Relaxed structures: CdHgZn2S4

In CdHgZn2S4, every Zn atom was replaced by Be, Mn, Cu or Sn. Each began in the structure of CdHgZn2S4, and the atoms and the lattice relaxed within its symmetry.

CdHgZn2S4 (P3m1), relaxed in PBEsol:
{"group": "P3m1", "cell": {"a": 3.944, "c": 13.069}, "sites": [["Cd", "1a", 0, 0, 0.5125], ["Hg", "1b", "1/3", "2/3", 0.2455], ["S", "1a", 0, 0, 0.1658], ["S", "1a", 0, 0, 0.7046], ["S", "1b", "1/3", "2/3", 0.4367], ["S", "1c", "2/3", "1/3", 0.9367], ["Zn", "1a", 0, 0, 0.9893], ["Zn", "1c", "2/3", "1/3", 0.7588]]}

CdHgMn2S4 (P3m1), held on the lattice of CdHgZn2S4, spin-polarized, relaxed in PBEsol:
{"group": "P3m1", "cell": {"a": 3.945, "c": 13.067}, "sites": [["Cd", "1a", 0, 0, 0.511], ["Hg", "1b", "1/3", "2/3", 0.2479], ["Mn", "1a", 0, 0, 0.9907], ["Mn", "1c", "2/3", "1/3", 0.7555], ["S", "1a", 0, 0, 0.1685], ["S", "1a", 0, 0, 0.7015], ["S", "1b", "1/3", "2/3", 0.4379], ["S", "1c", "2/3", "1/3", 0.937]]}
